Mg4Cd2STe5 (P3m1)

Mg4Cd2STe5 was built from Pb4Sn2STe5 (P3m1; itself made from PbTe by substitution) by replacing Pb by Mg, then replacing Sn by Cd.

How was it computed?
We optimised the atoms and lattice with plane-wave r2SCAN in our DFT code, keeping the symmetry. For comparison we relaxed it with the hybrid HSE06 (our DFT code), PBEsol (our DFT code) and the hybrid HSE03+SOC (our DFT code).

Computing times, on virtual CPUs of a shared AMD EPYC server
Method | k-points | One run
r2SCAN (our DFT code) | 9×9×2 | 2 min on 1 CPU
r2SCAN (VASP) | 9×9×2 | not given
PBEsol (our DFT code) | 9×9×2 | 75 s on 1 CPU
TM (VASP) | 9×9×2 | not given
r2SCAN (our DFT code, second run) | 9×9×2 | 83 s on 1 CPU
HSE03+SOC (our DFT code) | 9×9×2 | 6.8 min on 16 CPUs
HSE06 (our DFT code) | 9×9×2 | 59 s on 12 CPUs
One run is the wall time to compute the 12-atom cell from scratch, at fixed geometry with those k-points, plus any analysis of its bands, orbitals and charges, which differs between methods.

A machine-learned potential finds that this structure, once disturbed, distorts and gains at least 22 meV per atom. The formation energy's elemental references include the S8 molecule. HSE03+SOC tends to make a metal's bands too wide and its moments too large, so a GGA is often nearer to measurement. HSE03 is the screened hybrid HSE with about the range that was first printed for it, which is shorter than HSE06's. The density of states is a broadened average over interpolated bands, and can be 20% or more from the value at the Fermi level itself.

Where are the atoms?
The crystal is trigonal (P3m1). Its primitive cell in POSCAR format:
Mg4Cd2STe5
1.0
4.167 0 0
-2.0835 3.6087 0
0 0 20.3726
S Cd Te Mg
1 2 5 4
Direct
0.3333 0.6667 0.6699
0.6667 0.3333 0.5944
0.3333 0.6667 0.9093
0 0 0.9993
0.3333 0.6667 0.1685
0.6667 0.3333 0.338
0 0 0.5071
0.6667 0.3333 0.8218
0.6667 0.3333 0.0824
0 0 0.252
0.3333 0.6667 0.4214
0 0 0.7359

What does the calculation predict?
Method | Band gap (eV) | Formation energy (eV/atom) | Volume per atom (Å³) | Density of states within 0.4 eV of E_F (states/eV per atom)
r2SCAN | 0.18 | −0.834 | 25.53 | n/a
HSE06 | 0.36 | −0.810 | 25.34 | n/a
PBEsol | 0.00 | −0.677 | 24.86 | 0.16
HSE03+SOC | 0.00 | n/a | 25.44 | 0.07

What is known of its stability?
At 0 K, the machine-learned potential PET-MAD-S 1.6 finds no imaginary vibration in a supercell of 48 atoms.